Relaxed structures: Si3N4

One point defect at a time was put into Si3N4: N vacancy (site 2 of 2); Si vacancy; O interstitial. The perfect cell has 28 atoms. Its lattice was held, and the atoms relaxed.

A neutral O interstitial in Si3N4 (P63/m), 28-atom cell, relaxed in PBEsol (VASP):
29
Lattice="0 0 -5.8223 3.8135 -6.6052 0 -3.8135 -6.6052 0" pbc="T T T"
Si 1.457 -5.386 -5.17
N -0.97 -10.993 -5.086
N 2.51 -8.614 -5.105
N -1.435 -6.753 -5.046
Si -1.566 -5.024 -5.047
N 0.062 -4.406 -5.011
Si 0.303 -2.682 -5.032
N 0.042 -8.796 -3.65
N 1.617 -6.428 -3.743
Si -0.194 -10.498 -3.615
Si 1.682 -8.244 -3.647
Si -1.291 -7.658 -3.551
N -2.386 -4.535 -3.594
N 1.111 -2.155 -3.59
O 0.26 -6.493 -3.053
N -1.007 -11.006 -2.166
N 2.496 -8.546 -2.164
Si 1.357 -5.412 -2.158
N -1.663 -6.751 -2.068
Si -1.587 -5.006 -2.117
N 0.023 -4.316 -2.073
Si 0.288 -2.623 -2.132
Si -0.188 -10.453 -0.721
N 0.017 -8.724 -0.729
Si 1.64 -8.112 -0.718
Si -1.4 -7.701 -0.656
N 1.504 -6.378 -0.726
N -2.397 -4.506 -0.667
N 1.091 -2.2 -0.66
